Monoclinic RbHI2 from first principles

This crystal was modelled from CsHI2 (C2/c) by replacing Cs by Rb.

How was it computed?
The geometry is from r2SCAN+rVV10 (our DFT code, 500 eV cutoff) under symmetry constraints. Single-point runs followed with the hybrid HSE06 (VASP). Values from rVV10 (our DFT code) follow a separate relaxation.

Computing times, on virtual CPUs of a shared AMD EPYC server
Method | k-points | One run
r2SCAN+rVV10 (our DFT code) | 5×5×3 | 61 s on 1 CPU
rVV10 (our DFT code) | 5×5×3 | 41 s on 1 CPU
LAK (VASP) | 5×5×3 | not given
TASK (VASP) | 5×5×3 | not given
DD-r2SCANH (VASP) | 3×3×2 | not given
HSE06 (VASP) | 3×3×2 | not given
HSE06+BSE (VASP) | 4×4×2 | not given
One run is the wall time to compute the 8-atom cell from scratch, at fixed geometry with those k-points, plus any analysis of its bands, orbitals and charges, which differs between methods. One run of DD-r2SCANH (VASP) leaves out the run for its permittivity. The time of a method with +BSE in its name includes its semilocal bands and screening, but not the run whose gap it borrows.

Spin-orbit coupling is left out of the properties listed below, though the crystal holds I. The formation energy's elemental references include the I2 molecule.

Where are the atoms?
The crystal is monoclinic (C2/c). Its primitive cell in POSCAR format:
RbHI2
1.0
5.6011 -3.0127 0.0641
5.6011 3.0127 0.0641
-4.8841 0 9.5413
H I Rb
2 4 2
Direct
0 0 0.5
0 0 0
0.8961 0.3442 0.1161
0.1039 0.6558 0.8839
0.6558 0.1039 0.3839
0.3442 0.8961 0.6161
0 0.5 0.5
0.5 0 0

What is known of its stability?
At 0 K, r2SCAN+rVV10 finds no imaginary vibration at the zone centre, though rVV10 finds a vibration that is very soft or unstable.

What does the calculation predict?
Property | Method and value
Band gap (eV) | r2SCAN+rVV10 gives 4.28, HSE06 gives 4.77, rVV10 gives 3.35
Formation energy (eV/atom) | r2SCAN+rVV10 gives −1.024, rVV10 gives −0.960
Volume per atom (Å³) | r2SCAN+rVV10 gives 40.49, rVV10 gives 40.07
Bulk modulus (GPa) | rVV10 gives 10
Harmonic-mean electron mass (m_e) | r2SCAN+rVV10 gives 0.382, rVV10 gives 0.332

In r2SCAN+rVV10 the gap is indirect; the valence edge is mainly I p; the conduction edge is mainly Rb s and I s. TASK in the program VASP disagrees on the harmonic-mean electron mass, giving 1.142 m_e. The hybrid DD-r2SCANH in the program VASP disagrees on the band gap, giving 6.18 eV. Excitons were added by the Bethe-Salpeter equation (HSE06+BSE, in VASP), on PBEsol bands moved rigidly to the gap of HSE06. In tests, such excitons' binding energies lay up to 35% above those of published calculations. The ions are held still. In a polar crystal their screening weakens the real binding, at times severalfold if it is well under 1 eV. The equation's k-mesh and limited bands can put its refractive index 5% off, or 10% near the absorption edge. HSE06's gap is often 1 to 3 eV too narrow in a wide-gap crystal, and about 1 eV in a thin film, which puts the excitons too low by as much, and an index up to 15% too high. In HSE06+BSE, the lowest direct exciton's binding energy is 1.35 eV, the lowest bright exciton's energy is 3.84 eV and the mean refractive index at 589 nm is 2.08. The binding energy counts from the smallest direct gap, and that exciton is dark or weak.